Relaxed structures: SiGe

The crystal structure of SiGe was changed from Pmma to zinc blende, NiAs type or wurtzite. The composition was held, and the atoms and the lattice relaxed within each structure's symmetry.

SiGe (Pmma), relaxed in PBE (GPAW):
{"group": "Pmma", "cell": {"a": 3.972, "b": 3.967, "c": 11.221}, "sites": [["Ge", "2e", 0.25, 0, 0.304], ["Ge", "2f", 0.25, 0.5, 0.4349], ["Si", "2e", 0.25, 0, 0.8209], ["Si", "2f", 0.25, 0.5, 0.9401]]}
